Relaxed structures: KClF6

Biaxial strain was applied to KClF6 in the (11-20) plane. Positive strain is tensile. Indices refer to the conventional cell of the ordered crystal (R-3m). The atoms and the rest of the lattice relaxed, so that the only stress is the imposed one.

KClF6 (R-3m), unstable to distortion according to a learned potential, relaxed in PBEsol (GPAW):
{"group": "R-3m", "cell": {"a": 5.372, "c": 14.723}, "sites": [["Cl", "3b", 0, 0, 0.5], ["F", "18h", 0.0192, 0.5096, 0.0958], ["K", "3a", 0, 0, 0]]}

KClF6 (R-3m), unstable to distortion according to a learned potential, relaxed in r2SCAN (VASP):
{"group": "R-3m", "cell": {"a": 5.312, "c": 14.542}, "sites": [["Cl", "3b", 0, 0, 0.5], ["F", "18h", 0.0157, 0.5078, 0.095], ["K", "3a", 0, 0, 0]]}

KClF6 (R-3m), unstable to distortion according to a learned potential, relaxed in BLYP+D3 (SIESTA):
{"group": "R-3m", "cell": {"a": 5.336, "c": 14.361}, "sites": [["Cl", "3b", 0, 0, 0.5], ["F", "18h", 0.0033, 0.5017, 0.0928], ["K", "3a", 0, 0, 0]]}

KClF6 (R-3m), -0.8% biaxial strain in the (11-20) plane, relaxed in HSE06 (VASP):
{"group": "C2/m", "cell": {"a": 9.321, "b": 5.459, "c": 5.817, "beta": 122.28}, "sites": [["Cl", "2d", 0, 0.5, 0.5], ["F", "4i", 0.0849, 0.5, 0.2913], ["F", "8j", 0.1469, 0.2711, 0.7089], ["K", "2a", 0, 0, 0]]}

KClF6 (R-3m), +0.8% biaxial strain in the (11-20) plane, relaxed in HSE06 (VASP):
{"group": "C2/m", "cell": {"a": 9.471, "b": 5.395, "c": 5.911, "beta": 122.28}, "sites": [["Cl", "2d", 0, 0.5, 0.5], ["F", "4i", 0.0814, 0.5, 0.2909], ["F", "8j", 0.1454, 0.269, 0.7048], ["K", "2a", 0, 0, 0]]}

KClF6 (R-3m), +0.8% biaxial strain in the (11-20) plane, relaxed in PBEsol (GPAW):
{"group": "C2/m", "cell": {"a": 9.379, "b": 5.347, "c": 5.852, "beta": 122.29}, "sites": [["Cl", "2d", 0, 0.5, 0.5], ["F", "4i", 0.0855, 0.5, 0.2886], ["F", "8j", 0.1483, 0.2637, 0.7112], ["K", "2a", 0, 0, 0]]}

KClF6 (R-3m), +0.8% biaxial strain in the (11-20) plane, relaxed in r2SCAN (VASP):
{"group": "C2/m", "cell": {"a": 9.274, "b": 5.288, "c": 5.782, "beta": 122.32}, "sites": [["Cl", "2d", 0, 0.5, 0.5], ["F", "4i", 0.0872, 0.5, 0.2872], ["F", "8j", 0.1498, 0.2611, 0.7143], ["K", "2a", 0, 0, 0]]}

KClF6 (R-3m), +0.8% biaxial strain in the (11-20) plane, relaxed in BLYP+D3 (SIESTA):
{"group": "C2/m", "cell": {"a": 9.315, "b": 5.299, "c": 5.738, "beta": 122.76}, "sites": [["Cl", "2d", 0, 0.5, 0.5], ["F", "4i", 0.091, 0.5, 0.2801], ["F", "8j", 0.1555, 0.2516, 0.7211], ["K", "2a", 0, 0, 0]]}

KClF6 (R-3m), +1.6% biaxial strain in the (11-20) plane, relaxed in HSE06 (VASP):
{"group": "C2/m", "cell": {"a": 9.546, "b": 5.372, "c": 5.958, "beta": 122.28}, "sites": [["Cl", "2d", 0, 0.5, 0.5], ["F", "4i", 0.0809, 0.5, 0.2923], ["F", "8j", 0.1442, 0.2683, 0.7035], ["K", "2a", 0, 0, 0]]}

KClF6 (R-3m), +1.6% biaxial strain in the (11-20) plane, relaxed in PBEsol (GPAW):
{"group": "C2/m", "cell": {"a": 9.453, "b": 5.325, "c": 5.899, "beta": 122.29}, "sites": [["Cl", "2d", 0, 0.5, 0.5], ["F", "4i", 0.0836, 0.5, 0.2882], ["F", "8j", 0.1476, 0.2631, 0.7091], ["K", "2a", 0, 0, 0]]}

KClF6 (R-3m), +1.6% biaxial strain in the (11-20) plane, relaxed in r2SCAN (VASP):
{"group": "C2/m", "cell": {"a": 9.348, "b": 5.266, "c": 5.828, "beta": 122.32}, "sites": [["Cl", "2d", 0, 0.5, 0.5], ["F", "4i", 0.0847, 0.5, 0.2859], ["F", "8j", 0.1494, 0.2605, 0.7118], ["K", "2a", 0, 0, 0]]}

KClF6 (R-3m), +1.6% biaxial strain in the (11-20) plane, relaxed in BLYP+D3 (SIESTA):
{"group": "C2/m", "cell": {"a": 9.389, "b": 5.27, "c": 5.784, "beta": 122.76}, "sites": [["Cl", "2d", 0, 0.5, 0.5], ["F", "4i", 0.0914, 0.5, 0.2828], ["F", "8j", 0.1544, 0.2511, 0.721], ["K", "2a", 0, 0, 0]]}

KClF6 (R-3m), +1.6% biaxial strain in the (11-20) plane, other dimensions held, relaxed in HSE06 (VASP):
{"group": "C2/m", "cell": {"a": 9.546, "b": 5.425, "c": 5.958, "beta": 122.28}, "sites": [["Cl", "2d", 0, 0.5, 0.5], ["F", "4i", 0.0848, 0.5, 0.298], ["F", "8j", 0.1431, 0.2703, 0.7061], ["K", "2a", 0, 0, 0]]}

KClF6 (R-3m), +1.6% biaxial strain in the (11-20) plane, other dimensions held, relaxed in PBEsol (GPAW):
{"group": "C2/m", "cell": {"a": 9.453, "b": 5.372, "c": 5.899, "beta": 122.29}, "sites": [["Cl", "2d", 0, 0.5, 0.5], ["F", "4i", 0.0836, 0.5, 0.2884], ["F", "8j", 0.1476, 0.2648, 0.7089], ["K", "2a", 0, 0, 0]]}

KClF6 (R-3m), +1.6% biaxial strain in the (11-20) plane, other dimensions held, relaxed in r2SCAN (VASP):
{"group": "C2/m", "cell": {"a": 9.348, "b": 5.312, "c": 5.828, "beta": 122.32}, "sites": [["Cl", "2d", 0, 0.5, 0.5], ["F", "4i", 0.0837, 0.5, 0.2847], ["F", "8j", 0.1495, 0.2622, 0.7109], ["K", "2a", 0, 0, 0]]}

KClF6 (R-3m), +1.6% biaxial strain in the (11-20) plane, other dimensions held, relaxed in BLYP+D3 (SIESTA):
{"group": "C2/m", "cell": {"a": 9.389, "b": 5.336, "c": 5.784, "beta": 122.76}, "sites": [["Cl", "2d", 0, 0.5, 0.5], ["F", "4i", 0.0903, 0.5, 0.2814], ["F", "8j", 0.1545, 0.2532, 0.7201], ["K", "2a", 0, 0, 0]]}
